Relaxed structures: Ba2PbHf3O9

Biaxial strain was applied to Ba2PbHf3O9 in the (110) plane. Positive strain is tensile. The atoms and the rest of the lattice relaxed, so that the only stress is the imposed one.

Ba2PbHf3O9 (P4/mmm), -1.5% biaxial strain in the (110) plane, relaxed in PBE (VASP):
{"group": "Cmmm", "cell": {"a": 5.831, "b": 5.982, "c": 12.363}, "sites": [["Ba", "4l", 0, 0.5, 0.1679], ["Hf", "2a", 0, 0, 0], ["Hf", "4k", 0, 0, 0.3356], ["O", "2d", 0, 0, 0.5], ["O", "4e", 0.25, 0.25, 0], ["O", "4k", 0, 0, 0.1676], ["O", "8m", 0.25, 0.25, 0.3351], ["Pb", "2c", 0, 0.5, 0.5]]}

Ba2PbHf3O9 (P4/mmm), -0.75% biaxial strain in the (110) plane, relaxed in PBE (VASP):
{"group": "Cmmm", "cell": {"a": 5.875, "b": 5.95, "c": 12.457}, "sites": [["Ba", "4l", 0, 0.5, 0.1678], ["Hf", "2a", 0, 0, 0], ["Hf", "4k", 0, 0, 0.3357], ["O", "2d", 0, 0, 0.5], ["O", "4e", 0.25, 0.25, 0], ["O", "4k", 0, 0, 0.1676], ["O", "8m", 0.25, 0.25, 0.3351], ["Pb", "2c", 0, 0.5, 0.5]]}

Ba2PbHf3O9 (P4/mmm), +0.75% biaxial strain in the (110) plane, relaxed in PBE (VASP):
{"group": "Cmmm", "cell": {"a": 5.89, "b": 5.964, "c": 12.645}, "sites": [["Ba", "4l", 0, 0.5, 0.1678], ["Hf", "2a", 0, 0, 0], ["Hf", "4k", 0, 0, 0.3358], ["O", "2d", 0, 0, 0.5], ["O", "4e", 0.25, 0.25, 0], ["O", "4k", 0, 0, 0.1676], ["O", "8m", 0.25, 0.25, 0.3351], ["Pb", "2c", 0, 0.5, 0.5]]}

Ba2PbHf3O9 (P4/mmm), +1.5% biaxial strain in the (110) plane, relaxed in PBE (VASP):
{"group": "Cmmm", "cell": {"a": 5.86, "b": 6.009, "c": 12.739}, "sites": [["Ba", "4l", 0, 0.5, 0.1678], ["Hf", "2a", 0, 0, 0], ["Hf", "4k", 0, 0, 0.3359], ["O", "2d", 0, 0, 0.5], ["O", "4e", 0.25, 0.25, 0], ["O", "4k", 0, 0, 0.1677], ["O", "8m", 0.25, 0.25, 0.3351], ["Pb", "2c", 0, 0.5, 0.5]]}

Ba2PbHf3O9 (P4/mmm), +1.5% biaxial strain in the (110) plane, other dimensions held, relaxed in PBE (VASP):
{"group": "Cmmm", "cell": {"a": 5.92, "b": 6.009, "c": 12.739}, "sites": [["Ba", "4l", 0, 0.5, 0.1678], ["Hf", "2a", 0, 0, 0], ["Hf", "4k", 0, 0, 0.3359], ["O", "2d", 0, 0, 0.5], ["O", "4e", 0.25, 0.25, 0], ["O", "4k", 0, 0, 0.1677], ["O", "8m", 0.25, 0.25, 0.3351], ["Pb", "2c", 0, 0.5, 0.5]]}
